Relaxed structures: Ba2ZrTiO6

In Ba2ZrTiO6, every Ba atom was replaced by Mg, Ca, Sr or Pb. Each began in the structure of Ba2ZrTiO6, and the atoms and the lattice relaxed within its symmetry.

Pb2ZrTiO6 (P4/mmm), held on the lattice of Ba2ZrTiO6, relaxed in PBE (Quantum ESPRESSO):
{"group": "P4/mmm", "cell": {"a": 5.823, "c": 4.154}, "sites": [["O", "1b", 0, 0, 0.5], ["O", "1d", 0.5, 0.5, 0.5], ["O", "4j", 0.2419, 0.2419, 0], ["Pb", "2e", 0, 0.5, 0.5], ["Ti", "1a", 0, 0, 0], ["Zr", "1c", 0.5, 0.5, 0]]}
